Crystal record: Sn2PtSe4S2 (C2/m)

This crystal was derived from Sn2PtS6 (C2/m; itself made from SnS2 by substitution) by replacing 66.7% of the S by Se in an ordered pattern.

Method
Structure relaxed by HSE06+D3 in the program VASP. Also run on that structure: G0W0@r2SCAN (VASP).

Computing times, on virtual CPUs of a shared Intel Xeon server
Method | k-points | One run
HSE06+D3 (VASP) | 4×4×2 | 8.1 min on 16 CPUs
r2SCAN+D3(BJ) (VASP) | 8×8×4 | 5.3 min on 2 CPUs
LAK (VASP) | 8×8×4 | 8.3 min on 2 CPUs
HLE17 (VASP) | 8×8×4 | 5.9 min on 2 CPUs
ωB97X (VASP) | 4×4×2 | 5.2 min on 16 CPUs
G0W0@r2SCAN (VASP) | 4×4×2 | 52 min on 16 CPUs
evGW0@r2SCAN (VASP) | 4×4×2 | 28 min on 16 CPUs
One run is the wall time to compute the 9-atom cell from scratch, at fixed geometry with those k-points, plus any analysis of its bands, orbitals and charges, which differs between methods. Semilocal runs correct the energies, forces and stresses of HSE06+D3 (VASP) and ωB97X (VASP) for a coarse k-mesh, and a single run's time leaves them out.

The G0W0@r2SCAN gap is rough, as its basis and k-mesh aren't fully converged. Spin-orbit coupling is left out of the properties listed below, though the crystal holds Pt. HSE06+D3 (VASP): In tests on layered crystals, this functional mostly had a layer's own lattice within 1%, but put the layers 2 to 3% too far apart. The HSE06+D3 k-mesh is coarse, which can put its gap about 0.05 eV off.

Structure
The crystal is monoclinic (C2/m). Its primitive cell in POSCAR format:
Sn2PtSe4S2
1.0
-3.7046 0 0
1.8523 7 0.2
0 -2.1484 -8.4648
S Se Sn Pt
2 4 2 1
Direct
0.5167 0.0334 0.3337
0.4833 0.9666 0.6663
0.1367 0.2734 0.0347
0.1835 0.3669 0.6207
0.8165 0.6331 0.3793
0.8633 0.7266 0.9653
0.3341 0.6682 0.1701
0.6659 0.3318 0.8299
0 0 0.5

Properties
Property | Method and value
Band gap (eV) | HSE06+D3 gives 1.36, G0W0@r2SCAN gives 1.50
Volume per atom (Å³) | HSE06+D3 gives 24.21
Harmonic-mean electron mass (m_e) | HSE06+D3 gives 0.358

In HSE06+D3 the gap is indirect; the conduction edge is mainly Pt d and Se p. The self-consistent evGW0@r2SCAN in the program VASP gives a band gap of 1.46 eV. ωB97X typically makes a semiconductor's gap 4.2 eV too wide. The hybrid ωB97X in the program VASP disagrees on the band gap, giving 5.74 eV. Rev-vdW-DF2 in the program VASP disagrees on the band gap, giving 0.42 eV.

Stability
At 0 K, the machine-learned potential PET-OMat-S+D3(BJ) finds no imaginary vibration in a supercell of 36 atoms. Its HSE06+D3 energy of mixing from Sn2PtS6 and Sn2PtSe6 in the C2/m structure is +25 meV/atom.